Sn3Ge3S2Te4 (Cm)

The starting structure is that of GeTe (R3m), with 1/2 of the Ge replaced by Sn and 1/3 of the Te replaced by S in one ordered arrangement.

Method
Structure relaxed by PBEsol in our DFT code. Relaxed separately: the machine-learned potential SevenNet-0.

Computing times, on virtual CPUs of a shared AMD EPYC server
Method | k-points | One run
PBEsol (our DFT code) | 6×4×6 | 2.9 min on 1 CPU
r2SCAN (VASP) | 6×4×6 | not given
TASK (VASP) | 6×4×6 | not given
HSE06 (our DFT code) | 3×2×3 | 93 s on 2 CPUs
HSE06 (VASP) | 3×2×3 | not given
SevenNet-0 | n/a | under 1 s on 1 CPU
One run is the wall time to compute the 12-atom cell from scratch, at fixed geometry with those k-points, plus any analysis of its bands, orbitals and charges, which differs between methods. Semilocal runs correct the energies, forces and stresses of HSE06 (our DFT code) and HSE06 (VASP) for a coarse k-mesh, and a single run's time leaves them out.

The formation energy's elemental references include the S8 molecule.

Structure
The crystal is monoclinic (Cm). Its primitive cell in extended XYZ format, in Å:
12
Lattice="0 4.1852 0 -2.4679 0 6.9536 10.9654 -2.0926 -0.0476" pbc="T T T"
S 8.526 2.093 1.981
S -0.083 0 5.463
Ge 7.332 0 0.1
Ge 2.548 0 3.539
Ge 1.042 2.093 6.732
Sn 0.215 0 0.027
Sn 9.656 0 3.446
Sn 6.192 2.093 3.286
Te 7.155 0 5.418
Te 4.631 0 1.696
Te 3.662 2.093 5.522
Te 1.338 2.093 2.062

Stability
The polar vibrations of monochalcogenides of Ge, Sn or Pb are sensitive to the pseudopotential, the basis and, with a narrow gap or none, the k-mesh. Under one functional, two programs can differ on them by tens of cm⁻¹, and even on whether the cell is stable, so a difference between methods needn't come from the functional. At 0 K, PBEsol finds it unstable, with imaginary vibration at the zone centre (down to 41i cm⁻¹).

Properties
Formation energy (eV/atom): PBEsol gives −0.207, SevenNet-0 gives −0.223
Bulk modulus (GPa): SevenNet-0 gives 22

Local-orbital WC in the program SIESTA has no result, as its relaxation didn't settle in 14 steps.